Relaxed structures: CoSi2

In CoSi2, one Si atom in 16 was replaced by Na, Nb or Rh. All runs used one cell of 24 atoms, in which the atoms and the lattice relaxed.

CoSi2 (Fm-3m), relaxed in vdW-DF3-opt2 (Quantum ESPRESSO):
{"group": "Fm-3m", "cell": {"a": 5.34}, "sites": [["Co", "4a", 0, 0, 0], ["Si", "8c", 0.25, 0.25, 0.25]]}

Na substituting for Si in CoSi2 (Fm-3m), 1 in 16, relaxed in r2SCAN (our DFT code):
{"group": "F-43m", "cell": {"a": 10.732}, "sites": [["Co", "16e", 0.1256, 0.1256, 0.6256], ["Co", "16e", 0.1314, 0.1314, 0.1314], ["Na", "4a", 0, 0, 0], ["Si", "4b", 0, 0, 0.5], ["Si", "4c", 0.25, 0.25, 0.25], ["Si", "4d", 0.25, 0.25, 0.75], ["Si", "24f", 0, 0, 0.2554], ["Si", "24g", 0.0022, 0.25, 0.75]]}

Na substituting for Si in CoSi2 (Fm-3m), 1 in 16, relaxed in PBEsol (our DFT code):
{"group": "F-43m", "cell": {"a": 10.723}, "sites": [["Co", "16e", 0.1256, 0.1256, 0.6256], ["Co", "16e", 0.1315, 0.1315, 0.1315], ["Na", "4a", 0, 0, 0], ["Si", "4b", 0, 0, 0.5], ["Si", "4c", 0.25, 0.25, 0.25], ["Si", "4d", 0.25, 0.25, 0.75], ["Si", "24f", 0, 0, 0.2548], ["Si", "24g", 0.0021, 0.25, 0.75]]}

Na substituting for Si in CoSi2 (Fm-3m), 1 in 16, relaxed in vdW-DF3-opt2 (Quantum ESPRESSO):
{"group": "F-43m", "cell": {"a": 10.782}, "sites": [["Co", "16e", 0.1256, 0.1256, 0.6256], ["Co", "16e", 0.1316, 0.1316, 0.1316], ["Na", "4a", 0, 0, 0], ["Si", "4b", 0, 0, 0.5], ["Si", "4c", 0.25, 0.25, 0.25], ["Si", "4d", 0.25, 0.25, 0.75], ["Si", "24f", 0, 0, 0.2544], ["Si", "24g", 0.0021, 0.25, 0.75]]}

Na substituting for Si in CoSi2 (Fm-3m), 1 in 16, relaxed in r2SCAN+SOC (our DFT code):
{"group": "F-43m", "cell": {"a": 10.732}, "sites": [["Co", "16e", 0.1256, 0.1256, 0.6256], ["Co", "16e", 0.1314, 0.1314, 0.1314], ["Na", "4a", 0, 0, 0], ["Si", "4b", 0, 0, 0.5], ["Si", "4c", 0.25, 0.25, 0.25], ["Si", "4d", 0.25, 0.25, 0.75], ["Si", "24f", 0, 0, 0.2555], ["Si", "24g", 0.0022, 0.25, 0.75]]}

Na substituting for Si in CoSi2 (Fm-3m), 1 in 16, relaxed in HSE06 (our DFT code):
{"group": "F-43m", "cell": {"a": 10.694}, "sites": [["Co", "16e", 0.1257, 0.1257, 0.6257], ["Co", "16e", 0.1318, 0.1318, 0.1318], ["Na", "4a", 0, 0, 0], ["Si", "4b", 0, 0, 0.5], ["Si", "4c", 0.25, 0.25, 0.25], ["Si", "4d", 0.25, 0.25, 0.75], ["Si", "24f", 0, 0, 0.2557], ["Si", "24g", 0.0023, 0.25, 0.75]]}

Na substituting for Si in CoSi2 (Fm-3m), 1 in 16, relaxed in HSEsol (our DFT code):
{"group": "F-43m", "cell": {"a": 10.628}, "sites": [["Co", "16e", 0.1257, 0.1257, 0.6257], ["Co", "16e", 0.1317, 0.1317, 0.1317], ["Na", "4a", 0, 0, 0], ["Si", "4b", 0, 0, 0.5], ["Si", "4c", 0.25, 0.25, 0.25], ["Si", "4d", 0.25, 0.25, 0.75], ["Si", "24f", 0, 0, 0.2555], ["Si", "24g", 0.0023, 0.25, 0.75]]}

Na substituting for Si in CoSi2 (Fm-3m), 1 in 16, relaxed in optB88-vdW (CP2K):
{"group": "F-43m", "cell": {"a": 10.855}, "sites": [["Co", "16e", 0.1257, 0.1257, 0.6257], ["Co", "16e", 0.1319, 0.1319, 0.1319], ["Na", "4a", 0, 0, 0], ["Si", "4b", 0, 0, 0.5], ["Si", "4c", 0.25, 0.25, 0.25], ["Si", "4d", 0.25, 0.25, 0.75], ["Si", "24f", 0, 0, 0.2543], ["Si", "24g", 0.0023, 0.25, 0.75]]}

Nb substituting for Si in CoSi2 (Fm-3m), 1 in 16, relaxed in r2SCAN (our DFT code):
{"group": "F-43m", "cell": {"a": 10.734}, "sites": [["Co", "16e", 0.1249, 0.1249, 0.6249], ["Co", "16e", 0.1266, 0.1266, 0.1266], ["Nb", "4a", 0, 0, 0], ["Si", "4b", 0, 0, 0.5], ["Si", "4c", 0.25, 0.25, 0.25], ["Si", "4d", 0.25, 0.25, 0.75], ["Si", "24f", 0, 0, 0.2541], ["Si", "24g", 0.0006, 0.25, 0.25]]}

Nb substituting for Si in CoSi2 (Fm-3m), 1 in 16, relaxed in PBEsol (our DFT code):
{"group": "F-43m", "cell": {"a": 10.722}, "sites": [["Co", "16e", 0.125, 0.125, 0.625], ["Co", "16e", 0.1266, 0.1266, 0.1266], ["Nb", "4a", 0, 0, 0], ["Si", "4b", 0, 0, 0.5], ["Si", "4c", 0.25, 0.25, 0.25], ["Si", "4d", 0.25, 0.25, 0.75], ["Si", "24f", 0, 0, 0.2536], ["Si", "24g", 0.0005, 0.25, 0.25]]}

Nb substituting for Si in CoSi2 (Fm-3m), 1 in 16, relaxed in vdW-DF3-opt2 (Quantum ESPRESSO):
{"group": "F-43m", "cell": {"a": 10.779}, "sites": [["Co", "16e", 0.125, 0.125, 0.625], ["Co", "16e", 0.1266, 0.1266, 0.1266], ["Nb", "4a", 0, 0, 0], ["Si", "4b", 0, 0, 0.5], ["Si", "4c", 0.25, 0.25, 0.25], ["Si", "4d", 0.25, 0.25, 0.75], ["Si", "24f", 0, 0, 0.2534], ["Si", "24g", 0.0006, 0.25, 0.25]]}

Nb substituting for Si in CoSi2 (Fm-3m), 1 in 16, relaxed in r2SCAN+SOC (our DFT code):
{"group": "F-43m", "cell": {"a": 10.734}, "sites": [["Co", "16e", 0.1249, 0.1249, 0.6249], ["Co", "16e", 0.1266, 0.1266, 0.1266], ["Nb", "4a", 0, 0, 0], ["Si", "4b", 0, 0, 0.5], ["Si", "4c", 0.25, 0.25, 0.25], ["Si", "4d", 0.25, 0.25, 0.75], ["Si", "24f", 0, 0, 0.254], ["Si", "24g", 0.0007, 0.25, 0.25]]}

Nb substituting for Si in CoSi2 (Fm-3m), 1 in 16, relaxed in HSE06 (our DFT code):
{"group": "F-43m", "cell": {"a": 10.695}, "sites": [["Co", "16e", 0.1247, 0.1247, 0.6247], ["Co", "16e", 0.1263, 0.1263, 0.1263], ["Nb", "4a", 0, 0, 0], ["Si", "4b", 0, 0, 0.5], ["Si", "4c", 0.25, 0.25, 0.25], ["Si", "4d", 0.25, 0.25, 0.75], ["Si", "24f", 0, 0, 0.2541], ["Si", "24g", 0.001, 0.25, 0.25]]}

Nb substituting for Si in CoSi2 (Fm-3m), 1 in 16, relaxed in HSEsol (our DFT code):
{"group": "F-43m", "cell": {"a": 10.632}, "sites": [["Co", "16e", 0.1247, 0.1247, 0.6247], ["Co", "16e", 0.1263, 0.1263, 0.1263], ["Nb", "4a", 0, 0, 0], ["Si", "4b", 0, 0, 0.5], ["Si", "4c", 0.25, 0.25, 0.25], ["Si", "4d", 0.25, 0.25, 0.75], ["Si", "24f", 0, 0, 0.2542], ["Si", "24g", 0.0009, 0.25, 0.25]]}

Nb substituting for Si in CoSi2 (Fm-3m), 1 in 16, relaxed in optB88-vdW (CP2K):
{"group": "F-43m", "cell": {"a": 10.852}, "sites": [["Co", "16e", 0.1249, 0.1249, 0.6249], ["Co", "16e", 0.1265, 0.1265, 0.1265], ["Nb", "4a", 0, 0, 0], ["Si", "4b", 0, 0, 0.5], ["Si", "4c", 0.25, 0.25, 0.25], ["Si", "4d", 0.25, 0.25, 0.75], ["Si", "24f", 0, 0, 0.2533], ["Si", "24g", 0.0008, 0.25, 0.25]]}

Rh substituting for Si in CoSi2 (Fm-3m), 1 in 16, relaxed in r2SCAN (our DFT code):
{"group": "F-43m", "cell": {"a": 10.67}, "sites": [["Co", "16e", 0.1258, 0.1258, 0.6258], ["Co", "16e", 0.1262, 0.1262, 0.1262], ["Rh", "4a", 0, 0, 0], ["Si", "4b", 0, 0, 0.5], ["Si", "4c", 0.25, 0.25, 0.25], ["Si", "4d", 0.25, 0.25, 0.75], ["Si", "24f", 0, 0, 0.2519], ["Si", "24g", 0.0016, 0.25, 0.25]]}

Rh substituting for Si in CoSi2 (Fm-3m), 1 in 16, relaxed in PBEsol (our DFT code):
{"group": "F-43m", "cell": {"a": 10.661}, "sites": [["Co", "16e", 0.1258, 0.1258, 0.6258], ["Co", "16e", 0.1263, 0.1263, 0.1263], ["Rh", "4a", 0, 0, 0], ["Si", "4b", 0, 0, 0.5], ["Si", "4c", 0.25, 0.25, 0.25], ["Si", "4d", 0.25, 0.25, 0.75], ["Si", "24f", 0, 0, 0.2511], ["Si", "24g", 0.0015, 0.25, 0.25]]}

Rh substituting for Si in CoSi2 (Fm-3m), 1 in 16, relaxed in vdW-DF3-opt2 (Quantum ESPRESSO):
{"group": "F-43m", "cell": {"a": 10.72}, "sites": [["Co", "16e", 0.1258, 0.1258, 0.6258], ["Co", "16e", 0.1266, 0.1266, 0.1266], ["Rh", "4a", 0, 0, 0], ["Si", "4b", 0, 0, 0.5], ["Si", "4c", 0.25, 0.25, 0.25], ["Si", "4d", 0.25, 0.25, 0.75], ["Si", "24f", 0, 0, 0.251], ["Si", "24g", 0.0014, 0.25, 0.25]]}

Rh substituting for Si in CoSi2 (Fm-3m), 1 in 16, relaxed in r2SCAN+SOC (our DFT code):
{"group": "F-43m", "cell": {"a": 10.67}, "sites": [["Co", "16e", 0.1258, 0.1258, 0.6258], ["Co", "16e", 0.1262, 0.1262, 0.1262], ["Rh", "4a", 0, 0, 0], ["Si", "4b", 0, 0, 0.5], ["Si", "4c", 0.25, 0.25, 0.25], ["Si", "4d", 0.25, 0.25, 0.75], ["Si", "24f", 0, 0, 0.2519], ["Si", "24g", 0.0016, 0.25, 0.25]]}

Rh substituting for Si in CoSi2 (Fm-3m), 1 in 16, relaxed in HSE06 (our DFT code):
{"group": "F-43m", "cell": {"a": 10.631}, "sites": [["Co", "16e", 0.1259, 0.1259, 0.6259], ["Co", "16e", 0.1264, 0.1264, 0.1264], ["Rh", "4a", 0, 0, 0], ["Si", "4b", 0, 0, 0.5], ["Si", "4c", 0.25, 0.25, 0.25], ["Si", "4d", 0.25, 0.25, 0.75], ["Si", "24f", 0, 0, 0.2516], ["Si", "24g", 0.0017, 0.25, 0.25]]}

Rh substituting for Si in CoSi2 (Fm-3m), 1 in 16, relaxed in HSEsol (our DFT code):
{"group": "F-43m", "cell": {"a": 10.568}, "sites": [["Co", "16e", 0.1259, 0.1259, 0.6259], ["Co", "16e", 0.1263, 0.1263, 0.1263], ["Rh", "4a", 0, 0, 0], ["Si", "4b", 0, 0, 0.5], ["Si", "4c", 0.25, 0.25, 0.25], ["Si", "4d", 0.25, 0.25, 0.75], ["Si", "24f", 0, 0, 0.2515], ["Si", "24g", 0.0017, 0.25, 0.25]]}

Rh substituting for Si in CoSi2 (Fm-3m), 1 in 16, relaxed in optB88-vdW (CP2K):
{"group": "F-43m", "cell": {"a": 10.794}, "sites": [["Co", "16e", 0.1259, 0.1259, 0.6259], ["Co", "16e", 0.1266, 0.1266, 0.1266], ["Rh", "4a", 0, 0, 0], ["Si", "4b", 0, 0, 0.5], ["Si", "4c", 0.25, 0.25, 0.25], ["Si", "4d", 0.25, 0.25, 0.75], ["Si", "24f", 0, 0, 0.2512], ["Si", "24g", 0.0015, 0.25, 0.25]]}
